Relaxed structures: In2Ga3As2Sb3

Films of In2Ga3As2Sb3 with (100) faces were cut to different thicknesses. Each has the bulk's composition, and bare surfaces. Indices refer to the conventional cell of the ordered crystal (Imm2). On the tetragonal axes of the simpler crystal in which Ga and In aren't told apart, (100) is of the type {100}. The in-plane lattice was held at the bulk's, and all atoms relaxed.

The (100) surface of In2Ga3As2Sb3 (Imm2), 4.3 Å film, relaxed in r2SCAN:
20
Lattice="30.6434 0 0 0 4.3287 0 0 0 15.1583" pbc="T T F"
Sb 28.88 0 5.93
Sb 10.348 0 6.062
Sb 22.792 0 6.137
As 4.607 0 6.367
As 16.491 0 6.664
In 3.42 2.164 7.231
Ga 9.327 2.164 7.193
Ga 21.698 2.164 7.186
In 27.725 2.164 7.222
Ga 0.27 0 7.566
Ga 15.591 2.164 7.592
In 12.403 0 7.936
In 18.742 0 7.927
Ga 6.376 0 7.972
Ga 24.649 0 7.965
As 1.17 2.164 8.494
As 19.928 2.164 8.791
Sb 7.47 2.164 9.021
Sb 25.669 2.164 9.096
Sb 13.558 2.164 9.228

The (100) surface of In2Ga3As2Sb3 (Imm2), 4.3 Å film, relaxed in PBEsol:
20
Lattice="30.4782 0 0 0 4.3167 0 0 0 15.1583" pbc="T T F"
Sb 28.72 0 5.942
Sb 10.278 0 6.061
Sb 22.66 0 6.118
As 4.582 0 6.348
As 16.409 0 6.638
In 3.408 2.158 7.238
Ga 9.277 2.158 7.213
Ga 21.586 2.158 7.192
In 27.576 2.158 7.239
Ga 0.276 0 7.577
Ga 15.515 2.158 7.581
In 12.337 0 7.919
In 18.647 0 7.92
Ga 24.517 0 7.945
Ga 6.347 0 7.967
As 1.17 2.158 8.52
As 19.821 2.158 8.81
Sb 7.421 2.158 9.04
Sb 25.517 2.158 9.097
Sb 13.481 2.158 9.216

The (100) surface of In2Ga3As2Sb3 (Imm2), 6.5 Å film, relaxed in r2SCAN:
30
Lattice="30.6434 0 0 0 4.3287 0 0 0 17.3165" pbc="T T F"
Sb 10.591 0 6.116
Sb 22.832 0 6.247
Sb 29.442 0 6.191
As 16.905 0 6.294
As 4.679 0 6.384
In 3.299 2.164 6.909
Ga 9.3 2.164 6.887
Ga 15.765 2.164 6.904
In 27.852 2.164 6.852
Ga 21.526 2.164 6.978
Ga 5.72 0 8.658
In 11.938 0 8.658
In 18.171 0 8.658
Ga 24.063 0 8.658
Ga 30.558 0 8.658
As 1.304 2.164 8.658
Sb 7.327 2.164 8.658
Sb 13.762 2.164 8.658
As 19.748 2.164 8.658
Sb 25.666 2.164 8.658
Ga 21.526 2.164 10.338
In 3.299 2.164 10.407
Ga 9.3 2.164 10.43
Ga 15.765 2.164 10.413
In 27.852 2.164 10.465
As 4.679 0 10.933
As 16.905 0 11.023
Sb 22.832 0 11.07
Sb 29.442 0 11.125
Sb 10.591 0 11.2

The (100) surface of In2Ga3As2Sb3 (Imm2), 6.5 Å film, relaxed in PBEsol:
30
Lattice="30.4782 0 0 0 4.3167 0 0 0 17.3165" pbc="T T F"
Sb 10.547 0 6.121
Sb 22.722 0 6.247
Sb 29.289 0 6.194
As 16.82 0 6.291
As 4.664 0 6.377
In 3.286 2.158 6.929
Ga 9.261 2.158 6.908
Ga 15.683 2.158 6.921
In 27.709 2.158 6.878
Ga 21.418 2.158 6.993
Ga 5.667 0 8.658
In 11.857 0 8.658
In 18.051 0 8.658
Ga 23.912 0 8.658
Ga 30.373 0 8.658
As 1.284 2.158 8.658
Sb 7.275 2.158 8.658
Sb 13.673 2.158 8.658
As 19.625 2.158 8.658
Sb 25.517 2.158 8.658
Ga 21.418 2.158 10.324
In 3.286 2.158 10.388
Ga 9.261 2.158 10.408
Ga 15.683 2.158 10.396
In 27.709 2.158 10.439
As 4.664 0 10.939
As 16.82 0 11.025
Sb 22.722 0 11.07
Sb 29.289 0 11.122
Sb 10.547 0 11.195

The (100) surface of In2Ga3As2Sb3 (Imm2), 8.6 Å film, relaxed in r2SCAN:
40
Lattice="30.6434 0 0 0 4.3287 0 0 0 19.4748" pbc="T T F"
Sb 10.583 0 6.053
Sb 29.477 0 6.099
Sb 22.721 0 6.237
As 16.935 0 6.32
As 4.709 0 6.374
Ga 9.37 2.164 6.949
In 27.958 2.164 6.919
Ga 15.836 2.164 7.004
In 3.395 2.164 7.053
Ga 21.529 2.164 7.159
Ga 0.013 0 8.49
Ga 5.887 0 8.534
In 12.067 0 8.484
Ga 24.197 0 8.467
In 18.258 0 8.624
Sb 25.748 2.164 8.626
As 1.351 2.164 8.678
Sb 7.438 2.164 8.732
Sb 13.84 2.164 8.732
As 19.799 2.164 8.856
As 4.478 0 10.619
Sb 22.759 0 10.742
Sb 29.162 0 10.743
Sb 10.426 0 10.849
As 16.673 0 10.797
In 2.937 2.164 10.851
Ga 21.209 2.164 10.941
Ga 8.876 2.164 11.008
Ga 15.335 2.164 10.984
In 27.388 2.164 10.991
Ga 6.208 0 12.316
In 18.717 0 12.422
Ga 0.515 0 12.471
Ga 24.692 0 12.526
In 12.636 0 12.556
As 20.031 2.164 13.101
As 1.613 2.164 13.155
Sb 7.399 2.164 13.238
Sb 14.155 2.164 13.375
Sb 25.905 2.164 13.422

The (100) surface of In2Ga3As2Sb3 (Imm2), 8.6 Å film, relaxed in PBEsol:
40
Lattice="30.4782 0 0 0 4.3167 0 0 0 19.4748" pbc="T T F"
Sb 10.533 0 6.056
Sb 29.315 0 6.109
Sb 22.606 0 6.231
As 16.851 0 6.319
As 4.683 0 6.374
Ga 9.334 2.158 6.976
Ga 15.759 2.158 7.023
In 27.817 2.158 6.963
In 3.382 2.158 7.09
Ga 21.428 2.158 7.175
Ga 0.001 0 8.496
Ga 5.852 0 8.534
In 11.994 0 8.482
Ga 24.062 0 8.461
In 18.155 0 8.624
Sb 25.603 2.158 8.646
As 1.33 2.158 8.694
Sb 7.395 2.158 8.748
Sb 13.757 2.158 8.737
As 19.688 2.158 8.863
As 4.449 0 10.612
Sb 22.634 0 10.726
Sb 28.996 0 10.737
Sb 10.364 0 10.829
As 16.57 0 10.781
In 2.916 2.158 10.85
Ga 21.091 2.158 10.941
Ga 8.822 2.158 11.014
Ga 15.24 2.158 10.979
In 27.233 2.158 10.993
Ga 6.189 0 12.3
In 18.622 0 12.385
Ga 0.52 0 12.452
In 12.578 0 12.512
Ga 24.573 0 12.499
As 19.922 2.158 13.101
As 1.612 2.158 13.156
Sb 7.367 2.158 13.243
Sb 14.076 2.158 13.366
Sb 25.772 2.158 13.419
